Pb3N2P2 (Pm)

Pb3N2P2 was built from Ge3N2P2 (Pm; itself made from Si3N4 by substitution) by replacing Ge by Pb.

Method
Structure relaxed by PBE in the program VASP. Also run on that structure: r2SCAN (VASP). Relaxed separately: the machine-learned potential MACE-MPA-0.

Computing times, on virtual CPUs of a shared server
Method | k-points | One run
PBE (VASP) | 5×10×4 | 3.4 min on 12 CPUs
r2SCAN (VASP) | 5×10×4 | 7.5 min on 16 CPUs
MACE-MPA-0 | n/a | under 1 s on 1 CPU
One run is the wall time to compute the 14-atom cell from scratch, at fixed geometry with those k-points, plus any analysis of its bands, orbitals and charges, which differs between methods.

An atom moved by 1.0 Å as the cell relaxed, so its bonds may not be those that it was built with. The density of states is a broadened average over interpolated bands, and can be 20% or more from the value at the Fermi level itself. The formation energy's elemental references include orthorhombic P.

Properties
Property | Method and value
Formation energy (eV/atom) | PBE gives 0.663, MACE-MPA-0 gives 0.618
Volume per atom (Å³) | PBE gives 23.53, MACE-MPA-0 gives 23.15
Density of states within 0.4 eV of E_F (states/eV per atom) | PBE gives 0.30, r2SCAN gives 0.24

It has no band gap in PBE, and the states at the Fermi level are mainly N p and P p.

Stability
At 0 K, MACE-MPA-0 finds it unstable, with imaginary vibration at the zone centre (down to 114i cm⁻¹). In PBE it is unstable against its elements.

Structure
Monoclinic, Pm (No. 6), with a = 8.941 Å, b = 3.772 Å, c = 10.211 Å, β = 107.0°
N 1a (0.707, 0, 0.3236), 1a (0.409, 0, 0.3971), 1b (0.047, 1/2, 0.2497), 1b (0.696, 1/2, 0.6560)
P 1b (0.199, 1/2, 0.6605), 1b (0.334, 1/2, 0.0282), 1a (0.050, 0, 0.6368), 1a (0.765, 0, 0.9669)
Pb 1a (0.468, 0, 0.1898), 1b (0.932, 1/2, 0.8497), 1b (0.271, 1/2, 0.4186), 1a (0.678, 0, 0.5310), 1a (0.905, 0, 0.2391), 1b (0.539, 1/2, 0.8530)